Relaxed structures: Mg5HgS4Se2

Biaxial strain was applied to Mg5HgS4Se2 in the (11-20) plane. Positive strain is tensile. Indices refer to the conventional cell of the ordered crystal (P3m1). The atoms and the rest of the lattice relaxed, so that the only stress is the imposed one.

Mg5HgS4Se2 (P3m1), relaxed in WC (SIESTA):
{"group": "P3m1", "cell": {"a": 4.159, "c": 19.778}, "sites": [["Hg", "1a", 0, 0, 0.4979], ["Mg", "1a", 0, 0, 0.1551], ["Mg", "1a", 0, 0, 0.8368], ["Mg", "1c", "2/3", "1/3", 0.3308], ["Mg", "1c", "2/3", "1/3", 0.6773], ["Mg", "1c", "2/3", "1/3", 0.996], ["S", "1a", 0, 0, 0.9615], ["S", "1c", "2/3", "1/3", 0.1207], ["S", "1c", "2/3", "1/3", 0.4561], ["S", "1c", "2/3", "1/3", 0.8021], ["Se", "1a", 0, 0, 0.2866], ["Se", "1a", 0, 0, 0.6333]]}

Mg5HgS4Se2 (P3m1), -1.5% biaxial strain in the (11-20) plane, relaxed in HSE06 (VASP):
{"group": "Cm", "cell": {"a": 7.032, "b": 4.189, "c": 19.562, "beta": 90.0}, "sites": [["Hg", "2a", 0.0004, 0, 0.4991], ["Mg", "2a", 0.0002, 0, 0.8372], ["Mg", "2a", 0.1665, 0.5, 0.9959], ["Mg", "2a", 0.1666, 0.5, 0.3292], ["Mg", "2a", 0.1668, 0.5, 0.6781], ["Mg", "2a", 0.4995, 0.5, 0.1545], ["S", "2a", 0.0041, 0, 0.9616], ["S", "2a", 0.1614, 0.5, 0.4545], ["S", "2a", 0.162, 0.5, 0.1203], ["S", "2a", 0.1626, 0.5, 0.8027], ["Se", "2a", 0.0048, 0, 0.2857], ["Se", "2a", 0.005, 0, 0.6351]]}

Mg5HgS4Se2 (P3m1), -1.5% biaxial strain in the (11-20) plane, relaxed in PBEsol (VASP):
{"group": "Cm", "cell": {"a": 7.024, "b": 4.19, "c": 19.459, "beta": 90.0}, "sites": [["Hg", "2a", 0.4998, 0.5, 0.4987], ["Mg", "2a", 0.0001, 0, 0.8369], ["Mg", "2a", 0.1663, 0.5, 0.9954], ["Mg", "2a", 0.167, 0.5, 0.678], ["Mg", "2a", 0.1673, 0.5, 0.3294], ["Mg", "2a", 0.4994, 0.5, 0.1538], ["S", "2a", 0.0044, 0, 0.962], ["S", "2a", 0.1607, 0.5, 0.4554], ["S", "2a", 0.1615, 0.5, 0.1205], ["S", "2a", 0.1621, 0.5, 0.8033], ["Se", "2a", 0.0057, 0, 0.635], ["Se", "2a", 0.0058, 0, 0.2858]]}

Mg5HgS4Se2 (P3m1), -1.5% biaxial strain in the (11-20) plane, relaxed in r2SCAN (VASP):
{"group": "Cm", "cell": {"a": 7.026, "b": 4.187, "c": 19.575, "beta": 90.0}, "sites": [["Hg", "2a", 0.0002, 0, 0.4994], ["Mg", "2a", 0.0003, 0, 0.8373], ["Mg", "2a", 0.1665, 0.5, 0.9961], ["Mg", "2a", 0.1666, 0.5, 0.3288], ["Mg", "2a", 0.1669, 0.5, 0.6782], ["Mg", "2a", 0.4995, 0.5, 0.1546], ["S", "2a", 0.0043, 0, 0.9616], ["S", "2a", 0.161, 0.5, 0.4538], ["S", "2a", 0.1618, 0.5, 0.1204], ["S", "2a", 0.1626, 0.5, 0.8027], ["Se", "2a", 0.0049, 0, 0.2856], ["Se", "2a", 0.0053, 0, 0.6355]]}

Mg5HgS4Se2 (P3m1), -3% biaxial strain in the (11-20) plane, relaxed in HSE06 (VASP):
{"group": "Cm", "cell": {"a": 6.925, "b": 4.263, "c": 19.264, "beta": 90.0}, "sites": [["Hg", "2a", 0.4989, 0.5, 0.4983], ["Mg", "2a", 0.001, 0, 0.8367], ["Mg", "2a", 0.1665, 0.5, 0.9951], ["Mg", "2a", 0.1667, 0.5, 0.3281], ["Mg", "2a", 0.1679, 0.5, 0.678], ["Mg", "2a", 0.4988, 0.5, 0.1533], ["S", "2a", 0.0092, 0, 0.9625], ["S", "2a", 0.154, 0.5, 0.4549], ["S", "2a", 0.1564, 0.5, 0.1209], ["S", "2a", 0.1584, 0.5, 0.8039], ["Se", "2a", 0.0105, 0, 0.2859], ["Se", "2a", 0.0117, 0, 0.6362]]}

Mg5HgS4Se2 (P3m1), -3% biaxial strain in the (11-20) plane, relaxed in PBEsol (VASP):
{"group": "Cm", "cell": {"a": 6.917, "b": 4.269, "c": 19.163, "beta": 90.0}, "sites": [["Hg", "2a", 0.4956, 0.5, 0.4979], ["Mg", "2a", 0.0014, 0, 0.8364], ["Mg", "2a", 0.1669, 0.5, 0.9945], ["Mg", "2a", 0.1674, 0.5, 0.3282], ["Mg", "2a", 0.1699, 0.5, 0.6779], ["Mg", "2a", 0.4984, 0.5, 0.1524], ["S", "2a", 0.0104, 0, 0.9629], ["S", "2a", 0.1506, 0.5, 0.4558], ["S", "2a", 0.1551, 0.5, 0.121], ["S", "2a", 0.158, 0.5, 0.8046], ["Se", "2a", 0.0119, 0, 0.286], ["Se", "2a", 0.0145, 0, 0.6362]]}

Mg5HgS4Se2 (P3m1), -3% biaxial strain in the (11-20) plane, relaxed in r2SCAN (VASP):
{"group": "Cm", "cell": {"a": 6.919, "b": 4.262, "c": 19.277, "beta": 90.0}, "sites": [["Hg", "2a", 0.4979, 0.5, 0.4986], ["Mg", "2a", 0.0014, 0, 0.8367], ["Mg", "2a", 0.1664, 0.5, 0.328], ["Mg", "2a", 0.1666, 0.5, 0.9952], ["Mg", "2a", 0.1685, 0.5, 0.6781], ["Mg", "2a", 0.499, 0.5, 0.1534], ["S", "2a", 0.0096, 0, 0.9624], ["S", "2a", 0.1523, 0.5, 0.4544], ["S", "2a", 0.1563, 0.5, 0.1208], ["S", "2a", 0.1586, 0.5, 0.8039], ["Se", "2a", 0.0105, 0, 0.2859], ["Se", "2a", 0.0127, 0, 0.6366]]}

Mg5HgS4Se2 (P3m1), -4.5% biaxial strain in the (11-20) plane, relaxed in HSE06 (VASP):
{"group": "Cm", "cell": {"a": 6.818, "b": 4.342, "c": 18.967, "beta": 90.0}, "sites": [["Hg", "2a", 0.4957, 0.5, 0.4975], ["Mg", "2a", 0.002, 0, 0.8363], ["Mg", "2a", 0.1668, 0.5, 0.3269], ["Mg", "2a", 0.1669, 0.5, 0.9942], ["Mg", "2a", 0.1697, 0.5, 0.6779], ["Mg", "2a", 0.4982, 0.5, 0.1519], ["S", "2a", 0.0154, 0, 0.9635], ["S", "2a", 0.1446, 0.5, 0.4553], ["S", "2a", 0.1501, 0.5, 0.1214], ["S", "2a", 0.1537, 0.5, 0.8053], ["Se", "2a", 0.017, 0, 0.2862], ["Se", "2a", 0.0199, 0, 0.6375]]}

Mg5HgS4Se2 (P3m1), -4.5% biaxial strain in the (11-20) plane, relaxed in PBEsol (VASP):
{"group": "Cm", "cell": {"a": 6.81, "b": 4.352, "c": 18.866, "beta": 90.0}, "sites": [["Hg", "2a", 0.4899, 0.5, 0.4972], ["Mg", "2a", 0.0026, 0, 0.8359], ["Mg", "2a", 0.1672, 0.5, 0.9935], ["Mg", "2a", 0.1684, 0.5, 0.327], ["Mg", "2a", 0.1728, 0.5, 0.6778], ["Mg", "2a", 0.4978, 0.5, 0.1509], ["S", "2a", 0.0171, 0, 0.964], ["S", "2a", 0.1388, 0.5, 0.4562], ["S", "2a", 0.1485, 0.5, 0.1216], ["S", "2a", 0.153, 0.5, 0.8061], ["Se", "2a", 0.0197, 0, 0.2863], ["Se", "2a", 0.0242, 0, 0.6374]]}

Mg5HgS4Se2 (P3m1), -4.5% biaxial strain in the (11-20) plane, relaxed in r2SCAN (VASP):
{"group": "Cm", "cell": {"a": 6.812, "b": 4.344, "c": 18.979, "beta": 90.0}, "sites": [["Hg", "2a", 0.4939, 0.5, 0.4978], ["Mg", "2a", 0.0025, 0, 0.8363], ["Mg", "2a", 0.1669, 0.5, 0.3267], ["Mg", "2a", 0.1669, 0.5, 0.9943], ["Mg", "2a", 0.1707, 0.5, 0.6779], ["Mg", "2a", 0.4987, 0.5, 0.152], ["S", "2a", 0.0159, 0, 0.9635], ["S", "2a", 0.1417, 0.5, 0.4548], ["S", "2a", 0.1501, 0.5, 0.1215], ["S", "2a", 0.1537, 0.5, 0.8053], ["Se", "2a", 0.0175, 0, 0.2862], ["Se", "2a", 0.0215, 0, 0.6378]]}

Mg5HgS4Se2 (P3m1), -4.5% biaxial strain in the (11-20) plane, relaxed in WC (SIESTA):
{"group": "Cm", "cell": {"a": 6.879, "b": 4.401, "c": 18.886, "beta": 90.0}, "sites": [["Hg", "2a", 0.4786, 0.5, 0.4961], ["Mg", "2a", 0.0036, 0, 0.8351], ["Mg", "2a", 0.1672, 0.5, 0.3276], ["Mg", "2a", 0.169, 0.5, 0.993], ["Mg", "2a", 0.1815, 0.5, 0.6771], ["Mg", "2a", 0.4983, 0.5, 0.1506], ["S", "2a", 0.019, 0, 0.9644], ["S", "2a", 0.1283, 0.5, 0.4576], ["S", "2a", 0.1488, 0.5, 0.1222], ["S", "2a", 0.1541, 0.5, 0.8062], ["Se", "2a", 0.0188, 0, 0.2874], ["Se", "2a", 0.0329, 0, 0.6368]]}

Mg5HgS4Se2 (P3m1), -4.5% biaxial strain in the (11-20) plane, other dimensions held, relaxed in HSE06 (VASP):
{"group": "Cm", "cell": {"a": 6.818, "b": 4.122, "c": 18.967, "beta": 90.0}, "sites": [["Hg", "2a", 0.4959, 0.5, 0.4992], ["Mg", "2a", 0.0005, 0, 0.8371], ["Mg", "2a", 0.1667, 0.5, 0.9951], ["Mg", "2a", 0.1685, 0.5, 0.3278], ["Mg", "2a", 0.1697, 0.5, 0.679], ["Mg", "2a", 0.4986, 0.5, 0.1528], ["S", "2a", 0.0074, 0, 0.9626], ["S", "2a", 0.1541, 0.5, 0.4539], ["S", "2a", 0.158, 0.5, 0.1207], ["S", "2a", 0.1598, 0.5, 0.8046], ["Se", "2a", 0.0097, 0, 0.2848], ["Se", "2a", 0.0111, 0, 0.6364]]}

Mg5HgS4Se2 (P3m1), -4.5% biaxial strain in the (11-20) plane, other dimensions held, relaxed in PBEsol (VASP):
{"group": "Cm", "cell": {"a": 6.81, "b": 4.117, "c": 18.866, "beta": 90.0}, "sites": [["Hg", "2a", 0.4595, 0.5, 0.5], ["Mg", "2a", 0.0103, 0, 0.8364], ["Mg", "2a", 0.1631, 0.5, 0.3288], ["Mg", "2a", 0.1734, 0.5, 0.9946], ["Mg", "2a", 0.1916, 0.5, 0.6784], ["Mg", "2a", 0.4994, 0.5, 0.1524], ["S", "2a", 0.0144, 0, 0.9627], ["S", "2a", 0.1226, 0.5, 0.4551], ["S", "2a", 0.1587, 0.5, 0.1208], ["S", "2a", 0.1694, 0.5, 0.8045], ["Se", "2a", 0.0044, 0, 0.2853], ["Se", "2a", 0.0332, 0, 0.635]]}

Mg5HgS4Se2 (P3m1), -4.5% biaxial strain in the (11-20) plane, other dimensions held, relaxed in r2SCAN (VASP):
{"group": "Cm", "cell": {"a": 6.812, "b": 4.118, "c": 18.979, "beta": 90.0}, "sites": [["Hg", "2a", 0.4832, 0.5, 0.4998], ["Mg", "2a", 0.0045, 0, 0.8371], ["Mg", "2a", 0.1655, 0.5, 0.3277], ["Mg", "2a", 0.1687, 0.5, 0.9952], ["Mg", "2a", 0.1783, 0.5, 0.679], ["Mg", "2a", 0.4986, 0.5, 0.153], ["S", "2a", 0.0096, 0, 0.9625], ["S", "2a", 0.1432, 0.5, 0.4534], ["S", "2a", 0.158, 0.5, 0.1206], ["S", "2a", 0.1639, 0.5, 0.8043], ["Se", "2a", 0.0067, 0, 0.2848], ["Se", "2a", 0.0198, 0, 0.6365]]}
